Relaxed structures: HgN2

In HgN2, every Hg atom was replaced by Zn or Cd. Each began in the structure of HgN2, and the atoms and the lattice relaxed within its symmetry.

HgN2 (C2/m), relaxed in PBEsol (VASP):
{"group": "C2/m", "cell": {"a": 3.406, "b": 5.696, "c": 7.497, "beta": 95.42}, "sites": [["Hg", "2a", 0, 0, 0], ["N", "4i", 0.035, 0.5, 0.429]]}

HgN2 (C2/m), relaxed in PBEsol+U (Quantum ESPRESSO):
{"group": "C2/m", "cell": {"a": 3.442, "b": 5.743, "c": 7.657, "beta": 96.82}, "sites": [["Hg", "2a", 0, 0, 0], ["N", "4i", 0.0498, 0.5, 0.4338]]}

ZnN2 (started in C2/m), unstable to distortion according to a learned potential, relaxed in PBEsol (VASP):
{"group": "P6/mmm", "cell": {"a": 2.754, "c": 5.931}, "sites": [["N", "2e", 0, 0, 0.4051], ["Zn", "1a", 0, 0, 0]]}

ZnN2 (C2/m), unstable to distortion according to a learned potential, relaxed in r2SCAN+rVV10 (VASP):
{"group": "C2/m", "cell": {"a": 2.765, "b": 4.787, "c": 6.055, "beta": 90.1}, "sites": [["N", "4i", 0.0006, 0, 0.4076], ["Zn", "2a", 0, 0, 0]]}

ZnN2 (C2/m), held on the lattice of HgN2, relaxed in r2SCAN (our DFT code) (doubtful):
{"group": "C2/m", "cell": {"a": 3.53, "b": 5.858, "c": 7.65, "beta": 94.31}, "sites": [["N", "4i", 0.043, 0.5, 0.4327], ["Zn", "2a", 0, 0, 0]]}

ZnN2 (C2/m), held on the lattice of HgN2, relaxed in PBEsol (VASP):
{"group": "C2/m", "cell": {"a": 3.408, "b": 5.71, "c": 7.54, "beta": 96.02}, "sites": [["N", "4i", 0.0177, 0.5, 0.4274], ["Zn", "2a", 0, 0, 0]]}

ZnN2 (C2/m), held on the lattice of HgN2, relaxed in PBEsol+U (Quantum ESPRESSO):
{"group": "C2/m", "cell": {"a": 3.412, "b": 5.754, "c": 7.701, "beta": 95.45}, "sites": [["N", "4i", 0.0168, 0.5, 0.4291], ["Zn", "2a", 0, 0, 0]]}

ZnN2 (C2/m), held on the lattice of HgN2, relaxed in r2SCAN+rVV10 (VASP):
{"group": "C2/m", "cell": {"a": 3.473, "b": 5.572, "c": 7.032, "beta": 95.16}, "sites": [["N", "4i", 0.0269, 0.5, 0.4234], ["Zn", "2a", 0, 0, 0]]}
